Tetragonal Y8Al from first principles

The starting structure is a calculated one from the Alexandria database (agm003266743).

r2SCAN: meta-GGA DFT (VASP), gave the structure
PBEsol: plane-wave DFT (VASP), relaxed for itself
PET-OMAD-S: machine-learned potential, relaxed for itself

Computing times, on virtual CPUs of a shared Intel Xeon server
Method | k-points | One run
r2SCAN (VASP) | 7×7×7 | 2 min on 12 CPUs
PBEsol (VASP) | 7×7×7 | 3.8 min on 2 CPUs
rMS-RPBEl (VASP) | 7×7×7 | 5.5 min on 4 CPUs
PET-OMAD-S | n/a | under 1 s on 1 CPU
One run is the wall time to compute the 9-atom cell from scratch, at fixed geometry with those k-points, plus any analysis of its bands, orbitals and charges, which differs between methods.

The density of states is a broadened average over interpolated bands, and can be 20% or more from the value at the Fermi level itself.

The crystal is tetragonal (I4/mmm). Its primitive cell in fractional coordinates:
a, b, c = 7.989, 7.989, 7.989 Å; α, β, γ = 95.14°, 95.14°, 145.17°
Al 0 0 0
Y 0.343 0.343 0.6861
Y 0.657 0.657 0.3139
Y 0.343 0.657 0
Y 0.657 0.343 0
Y 0 0.3326 0.3326
Y 0 0.6674 0.6674
Y 0.3326 0 0.3326
Y 0.6674 0 0.6674

Property | Method and value
Formation energy (eV/atom) | r2SCAN gives −0.023, PBEsol gives −0.035, PET-OMAD-S gives −0.046
Volume per atom (Å³) | r2SCAN gives 30.87, PBEsol gives 28.86, PET-OMAD-S gives 28.86
Bulk modulus (GPa) | PBEsol gives 45, PET-OMAD-S gives 41
Density of states at E_F (states/eV per atom) | r2SCAN gives 1.63, PBEsol gives 1.63
Shear modulus (GPa) | PBEsol gives 22, PET-OMAD-S gives 25
Debye temperature from elasticity (K) | PBEsol gives 232, PET-OMAD-S gives 248
Highest phonon at Γ (cm⁻¹) | PBEsol gives 184, PET-OMAD-S gives 190

It has no band gap in r2SCAN, and the states at the Fermi level are mainly Y d.

At 0 K, PBEsol finds no imaginary vibration at the zone centre.